Relaxed structures: TiO2

In TiO2, a fraction x of the Ti atoms was replaced by Sn. Every composition used one cell of 12 atoms with 4 of these sites, and the atoms and the lattice relaxed.

TiO2 (P42/mnm), relaxed in r2SCAN-L (VASP):
{"group": "P4_2/mnm", "cell": {"a": 4.608, "c": 2.96}, "sites": [["O", "4f", 0.1955, 0.8045, 0.5], ["Ti", "2a", 0, 0, 0]]}

TiO2 (P42/mnm), relaxed in N12-SX (VASP):
{"group": "P4_2/mnm", "cell": {"a": 4.58, "c": 2.951}, "sites": [["O", "4f", 0.1947, 0.8053, 0.5], ["Ti", "2a", 0, 0, 0]]}

TiSnO4 (I41md), relaxed in r2SCAN-L (VASP):
{"group": "I4_1md", "cell": {"a": 6.638, "c": 6.202}, "sites": [["O", "8b", 0, 0.1929, 0.0115], ["O", "8b", 0, 0.1966, 0.4876], ["Sn", "4a", 0, 0, 0.7496], ["Ti", "4a", 0, 0, 0.2522]]}

TiSnO4 (I41md), relaxed in N12-SX (VASP):
{"group": "I4_1md", "cell": {"a": 6.605, "c": 6.177}, "sites": [["O", "8b", 0, 0.1927, 0.0115], ["O", "8b", 0, 0.1963, 0.4879], ["Sn", "4a", 0, 0, 0.7498], ["Ti", "4a", 0, 0, 0.2513]]}

TiSn3O8 (Immm), relaxed in r2SCAN (our DFT code):
{"group": "Immm", "cell": {"a": 6.291, "b": 6.669, "c": 6.682}, "sites": [["O", "4g", 0, 0.3036, 0], ["O", "4h", 0, 0.2003, 0.5], ["O", "8m", 0.2392, 0.5, 0.3094], ["Sn", "2a", 0, 0, 0], ["Sn", "4f", 0.2492, 0, 0.5], ["Ti", "2b", 0, 0.5, 0.5]]}
